Trigonal Mn2AgF6 from first principles

The starting structure is that of LiMnTiF6 (P321), with Ti replaced by Mn, and Li replaced by Ag.

VASP relaxed the atoms and the lattice in PBE+U, with PBE PAW potentials (F, Mn_pv, Ag), a 520 eV cutoff, Gaussian smearing of 0.05 eV, U = 3.9 eV on Mn d and 3×3×5 k-points along the computed cell's own vectors. r2SCAN was run once at that geometry, with no U, from the same starting spins. The spins are collinear and spin–orbit coupling is left out, so no moment has an orbital part. An atom's moment is the part within a sphere round it, so the atoms' moments needn't add up to the cell's. In a test, such moments on V to Ni lay typically 0.2 to 0.4 μB from measured ordered moments. In a test, a search of spin orders like the one below ended with antiparallel spins for three in four known antiferromagnets, and with parallel ones for seven in eight ferromagnets.

Computing times, on virtual CPUs of a shared Intel Xeon server
Method | k-points | Work | Runs | Total CPU time
PBE+U (VASP) | 3×3×5 | 1 cell of 27 atoms, relaxed | 9 | 7.1 h
r2SCAN (VASP) | 3×3×5 | 1 cell of 27 atoms, fixed geometry | 1 | 1.7 h
A total includes any relaxation, mostly from another method's geometry, and further runs for band edges, spin states, other properties or references, whose cells and meshes can differ.

The PBE+U formation energy is against the pure elements, each relaxed by the same method but with no U on Mn. It includes the fitted corrections of Wang et al. (2021) that the Materials Project uses: −0.462 eV for each F and −1.668 eV for each Mn. In a test on known compounds, such values lay typically 0.05 eV per atom from measured enthalpies, and over 0.18 in one case of ten. It doesn't show whether the crystal is stable against other compounds.

Net spin moment of the 27-atom cell: PBE+U gives 27.00 μB, r2SCAN gives 27.01 μB
Formation energy: PBE+U gives −2.459 eV/atom
Volume: PBE+U gives 13.72 Å³ per atom

In PBE+U the state given has parallel spins, and a gap at the computed k-points. Its spins started with sizes of 5 μB on Mn. The crystal was first relaxed from a start with parallel spins, and two other patterns of signs were then tried at that geometry. The first state is the one given. The nearest other had antiparallel spins that don't cancel, with a net moment of 19.00 μB for this cell, and lay 19 meV per atom of Mn above it. An order that wasn't tried may lie lower. The relaxation kept the symmetry of the atoms and their starting spins. Any distortions of under 0.02 Å were then averaged out.

The crystal is trigonal, P321 (No. 150), with a = 9.467 Å, c = 4.772 Å. These and the sites are of the conventional cell, and the computed one has 27 atoms.

Element | Site | Position | Spin moment in PBE+U (μB) | Spin moment in r2SCAN (μB)
F | 6g | 0.2549, 0.1371, 0.2520 | 0.02 | 0.04
F | 6g | 0.2305, 0.4207, 0.2308 | −0.02 | 0.01
F | 6g | 0.5327, 0.0806, 0.2467 | 0.02 | 0.04
Mn | 3f | 0, 0.3226, 1/2 | 4.61 | 4.48
Mn | 3e | 0, 0.6578, 0 | 4.10 | 4.04
Ag | 1a | 0, 0, 0 | −0.03 | 0.00
Ag | 2d | 2/3, 1/3, 0.4872 | −0.08 | −0.04